Relaxed structures: ZnO

In ZnO, one Zn atom in 18 (site 6 of 6) was replaced by Al, Ga or Cd. All runs used one cell of 36 atoms, in which the atoms and the lattice relaxed.

ZnO (P3m1), relaxed in r2SCAN+SOC:
{"group": "P3m1", "cell": {"a": 3.229, "c": 15.686}, "sites": [["O", "1a", 0, 0, 0.1261], ["O", "1a", 0, 0, 0.4592], ["O", "1a", 0, 0, 0.7926], ["O", "1b", "1/3", "2/3", 0.2927], ["O", "1b", "1/3", "2/3", 0.6257], ["O", "1c", "2/3", "1/3", 0.9592], ["Zn", "1a", 0, 0, 0.3333], ["Zn", "1a", 0, 0, 0.6665], ["Zn", "1a", 0, 0, 0], ["Zn", "1b", "1/3", "2/3", 0.1668], ["Zn", "1b", "1/3", "2/3", 0.4999], ["Zn", "1c", "2/3", "1/3", 0.8333]]}

Al substituting for Zn (site 6 of 6) in ZnO (P3m1), 1 in 18, relaxed in r2SCAN:
{"group": "P31m", "cell": {"a": 5.591, "c": 15.696}, "sites": [["Al", "1a", 0, 0, 0.8342], ["O", "1a", 0, 0, 0.9477], ["O", "2b", "1/3", "2/3", 0.9569], ["O", "3c", 0, 0.3337, 0.2928], ["O", "3c", 0, 0.3356, 0.628], ["O", "3c", 0, 0.6671, 0.4606], ["O", "3c", 0, 0.6688, 0.1243], ["O", "3c", 0, 0.696, 0.7964], ["Zn", "2b", "1/3", "2/3", 0.833], ["Zn", "3c", 0, 0.3339, 0.4996], ["Zn", "3c", 0, 0.3347, 0.1675], ["Zn", "3c", 0, 0.6653, 0.0004], ["Zn", "3c", 0, 0.667, 0.3339], ["Zn", "3c", 0, 0.6685, 0.6645]]}

Al substituting for Zn (site 6 of 6) in ZnO (P3m1), 1 in 18, relaxed in PBEsol:
{"group": "P31m", "cell": {"a": 5.583, "c": 15.695}, "sites": [["Al", "1a", 0, 0, 0.8342], ["O", "1a", 0, 0, 0.9482], ["O", "2b", "1/3", "2/3", 0.957], ["O", "3c", 0, 0.3337, 0.2927], ["O", "3c", 0, 0.3356, 0.6278], ["O", "3c", 0, 0.6672, 0.4604], ["O", "3c", 0, 0.6688, 0.1243], ["O", "3c", 0, 0.6944, 0.7961], ["Zn", "2b", "1/3", "2/3", 0.8332], ["Zn", "3c", 0, 0.3339, 0.4997], ["Zn", "3c", 0, 0.3348, 0.1676], ["Zn", "3c", 0, 0.6653, 0.0006], ["Zn", "3c", 0, 0.667, 0.3339], ["Zn", "3c", 0, 0.6686, 0.6646]]}

Al substituting for Zn (site 6 of 6) in ZnO (P3m1), 1 in 18, relaxed in r2SCAN+SOC:
{"group": "P31m", "cell": {"a": 5.59, "c": 15.695}, "sites": [["Al", "1a", 0, 0, 0.8342], ["O", "1a", 0, 0, 0.9477], ["O", "2b", "1/3", "2/3", 0.9569], ["O", "3c", 0, 0.3337, 0.2928], ["O", "3c", 0, 0.3356, 0.628], ["O", "3c", 0, 0.6671, 0.4606], ["O", "3c", 0, 0.6688, 0.1243], ["O", "3c", 0, 0.696, 0.7964], ["Zn", "2b", "1/3", "2/3", 0.833], ["Zn", "3c", 0, 0.3339, 0.4996], ["Zn", "3c", 0, 0.3347, 0.1675], ["Zn", "3c", 0, 0.6653, 0.0004], ["Zn", "3c", 0, 0.667, 0.3339], ["Zn", "3c", 0, 0.6685, 0.6645]]}

Ga substituting for Zn (site 6 of 6) in ZnO (P3m1), 1 in 18, relaxed in r2SCAN:
{"group": "P31m", "cell": {"a": 5.605, "c": 15.726}, "sites": [["Ga", "1a", 0, 0, 0.8339], ["O", "1a", 0, 0, 0.9526], ["O", "2b", "1/3", "2/3", 0.9578], ["O", "3c", 0, 0.3336, 0.2932], ["O", "3c", 0, 0.3344, 0.6268], ["O", "3c", 0, 0.6669, 0.4602], ["O", "3c", 0, 0.668, 0.1255], ["O", "3c", 0, 0.6831, 0.7942], ["Zn", "2b", "1/3", "2/3", 0.8337], ["Zn", "3c", 0, 0.3336, 0.4988], ["Zn", "3c", 0, 0.3341, 0.1681], ["Zn", "3c", 0, 0.6632, 0.0017], ["Zn", "3c", 0, 0.6669, 0.3338], ["Zn", "3c", 0, 0.6673, 0.663]]}

Ga substituting for Zn (site 6 of 6) in ZnO (P3m1), 1 in 18, relaxed in PBEsol:
{"group": "P31m", "cell": {"a": 5.597, "c": 15.726}, "sites": [["Ga", "1a", 0, 0, 0.8339], ["O", "1a", 0, 0, 0.9531], ["O", "2b", "1/3", "2/3", 0.9579], ["O", "3c", 0, 0.3336, 0.2931], ["O", "3c", 0, 0.3344, 0.6267], ["O", "3c", 0, 0.6669, 0.4601], ["O", "3c", 0, 0.668, 0.1255], ["O", "3c", 0, 0.6817, 0.7939], ["Zn", "2b", "1/3", "2/3", 0.834], ["Zn", "3c", 0, 0.3337, 0.4989], ["Zn", "3c", 0, 0.3342, 0.1682], ["Zn", "3c", 0, 0.6631, 0.0019], ["Zn", "3c", 0, 0.6669, 0.3338], ["Zn", "3c", 0, 0.6673, 0.6631]]}

Ga substituting for Zn (site 6 of 6) in ZnO (P3m1), 1 in 18, relaxed in r2SCAN+SOC:
{"group": "P31m", "cell": {"a": 5.605, "c": 15.725}, "sites": [["Ga", "1a", 0, 0, 0.8339], ["O", "1a", 0, 0, 0.9526], ["O", "2b", "1/3", "2/3", 0.9578], ["O", "3c", 0, 0.3336, 0.2932], ["O", "3c", 0, 0.3344, 0.6268], ["O", "3c", 0, 0.6669, 0.4602], ["O", "3c", 0, 0.668, 0.1255], ["O", "3c", 0, 0.6831, 0.7942], ["Zn", "2b", "1/3", "2/3", 0.8337], ["Zn", "3c", 0, 0.3336, 0.4988], ["Zn", "3c", 0, 0.3341, 0.1681], ["Zn", "3c", 0, 0.6632, 0.0017], ["Zn", "3c", 0, 0.6669, 0.3338], ["Zn", "3c", 0, 0.6673, 0.663]]}

Cd substituting for Zn (site 6 of 6) in ZnO (P3m1), 1 in 18, relaxed in r2SCAN:
{"group": "P31m", "cell": {"a": 5.627, "c": 15.782}, "sites": [["Cd", "1a", 0, 0, 0.8326], ["O", "1a", 0, 0, 0.971], ["O", "2b", "1/3", "2/3", 0.9603], ["O", "3c", 0, 0.3294, 0.623], ["O", "3c", 0, 0.3328, 0.2937], ["O", "3c", 0, 0.6378, 0.7875], ["O", "3c", 0, 0.6643, 0.129], ["O", "3c", 0, 0.6658, 0.4584], ["Zn", "2b", "1/3", "2/3", 0.8342], ["Zn", "3c", 0, 0.3314, 0.1686], ["Zn", "3c", 0, 0.3323, 0.498], ["Zn", "3c", 0, 0.6622, 0.6627], ["Zn", "3c", 0, 0.6623, 0.0036], ["Zn", "3c", 0, 0.6661, 0.3333]]}

Cd substituting for Zn (site 6 of 6) in ZnO (P3m1), 1 in 18, relaxed in PBEsol:
{"group": "P31m", "cell": {"a": 5.618, "c": 15.781}, "sites": [["Cd", "1a", 0, 0, 0.8329], ["O", "1a", 0, 0, 0.9708], ["O", "2b", "1/3", "2/3", 0.9602], ["O", "3c", 0, 0.3296, 0.6231], ["O", "3c", 0, 0.3328, 0.2935], ["O", "3c", 0, 0.6385, 0.7875], ["O", "3c", 0, 0.6643, 0.1288], ["O", "3c", 0, 0.6658, 0.4583], ["Zn", "2b", "1/3", "2/3", 0.8344], ["Zn", "3c", 0, 0.3314, 0.1686], ["Zn", "3c", 0, 0.3323, 0.4981], ["Zn", "3c", 0, 0.6623, 0.0035], ["Zn", "3c", 0, 0.6625, 0.6629], ["Zn", "3c", 0, 0.6661, 0.3334]]}

Cd substituting for Zn (site 6 of 6) in ZnO (P3m1), 1 in 18, relaxed in r2SCAN+SOC:
{"group": "P31m", "cell": {"a": 5.626, "c": 15.781}, "sites": [["Cd", "1a", 0, 0, 0.8326], ["O", "1a", 0, 0, 0.971], ["O", "2b", "1/3", "2/3", 0.9603], ["O", "3c", 0, 0.3294, 0.623], ["O", "3c", 0, 0.3328, 0.2937], ["O", "3c", 0, 0.6379, 0.7875], ["O", "3c", 0, 0.6643, 0.129], ["O", "3c", 0, 0.6658, 0.4584], ["Zn", "2b", "1/3", "2/3", 0.8342], ["Zn", "3c", 0, 0.3314, 0.1686], ["Zn", "3c", 0, 0.3323, 0.498], ["Zn", "3c", 0, 0.6622, 0.6627], ["Zn", "3c", 0, 0.6623, 0.0036], ["Zn", "3c", 0, 0.6661, 0.3333]]}
